Ni2PbSb3O8 (Ama2)

The starting structure is that of Fe2PbSb3O8 (Ama2), with Fe replaced by Ni.

Method
VASP relaxed the atoms and the lattice in PBE+U, with PBE PAW potentials (O, Ni_pv, Sb, Pb_d), a 520 eV cutoff, Gaussian smearing of 0.05 eV, U = 6.2 eV on Ni d and 4×3×3 k-points along the computed cell's own vectors. r2SCAN was run once at that geometry, with no U, from the same starting spins. The spins are collinear and spin–orbit coupling is left out, so no moment has an orbital part. An atom's moment is the part within a sphere round it, so the atoms' moments needn't add up to the cell's. In a test, such moments on V to Ni lay typically 0.2 to 0.4 μB from measured ordered moments. In a test, a search of spin orders like the one below ended with antiparallel spins for three in four known antiferromagnets, and with parallel ones for seven in eight ferromagnets.

Computing times, on virtual CPUs of a shared Intel Xeon server
Method | k-points | Work | Runs | Total CPU time
PBE+U (VASP) | 4×3×3 | 1 cell of 28 atoms, relaxed | 19 | 17 h
r2SCAN (VASP) | 4×3×3 | 1 cell of 28 atoms, fixed geometry | 1 | 1.8 h
A total includes any relaxation, mostly from another method's geometry, and further runs for band edges, spin states, other properties or references, whose cells and meshes can differ.

In a metal, r2SCAN tends to overstate moments. The PBE+U formation energy is against the pure elements, each relaxed by the same method but with no U on Ni. It includes the fitted corrections of Wang et al. (2021) that the Materials Project uses: −0.687 eV for each O and −2.541 eV for each Ni. In a test on known compounds, such values lay typically 0.05 eV per atom from measured enthalpies, and over 0.18 in one case of ten. It doesn't show whether the crystal is stable against other compounds.

Results
Property | Method and value
Net spin moment of the 28-atom cell | PBE+U gives 0.14 μB, r2SCAN gives 0.12 μB
Formation energy | PBE+U gives −1.517 eV/atom
Volume | PBE+U gives 15.80 Å³ per atom

In PBE+U the state given has antiparallel spins that don't cancel, and no gap or one of under 0.1 eV. Its spins started with sizes of 3 μB on Ni. The crystal was first relaxed from a start with parallel spins, and two other patterns of signs were then tried at that geometry. The lower lay 4 meV per atom of Ni below the first state, so it was relaxed in its turn and is the one given. The first had parallel spins, with a net moment of 8.52 μB for this cell. So small a difference leaves the true order open. The relaxation kept the symmetry of the atoms and their starting spins. Any distortions of under 0.02 Å were then averaged out.

Structure
The crystal is orthorhombic (Ama2). Its 28-atom cell in extended XYZ format, in Å:
28
Lattice="6.2067 0 0 0 6.0479 5.8929 0 -6.0479 5.8929" pbc="T T T"
O 3.103 0 9.676
O 0.06 -2.072 5.896
O 3.164 2.072 5.896
O 0 0 9.676
O 3.043 -2.072 5.896
O 6.146 2.072 5.896
O 0 0 2.049
O 3.103 0 2.049
O 1.552 -0.204 4.493
O 4.655 4.614 6.039
O 1.552 -4.614 6.039
O 4.655 0.204 4.493
O 1.552 0.215 7.282
O 4.655 -4.754 5.631
O 1.552 4.754 5.631
O 4.655 -0.215 7.282
Ni 3.103 0 5.901
Ni 0 0 11.729
Ni 3.103 0 11.729
Ni 0 0 5.901
Sb 4.655 0.989 8.839
Sb 1.552 -0.989 8.839
Sb 1.552 -2.949 4.967
Sb 4.655 -0.977 2.938
Sb 1.552 0.977 2.938
Sb 4.655 2.949 4.967
Pb 1.552 3.071 7.054
Pb 4.655 -3.071 7.054

Spin moments in μB, in the same order of atoms:
PBE+U: −0.02 0.01 0.01 −0.02 0.01 0.01 −0.02 −0.02 0.04 −0.02 −0.02 0.04 0.04 −0.01 −0.01 0.04 1.78 −1.74 −1.74 1.78 0.00 0.00 0.00 0.00 0.00 0.00 −0.01 −0.01
r2SCAN: −0.04 0.05 0.05 −0.04 0.05 0.05 −0.04 −0.04 0.09 −0.06 −0.06 0.09 0.09 −0.15 −0.15 0.09 1.75 −1.65 −1.65 1.75 0.00 0.00 0.00 0.00 0.00 0.00 −0.01 −0.01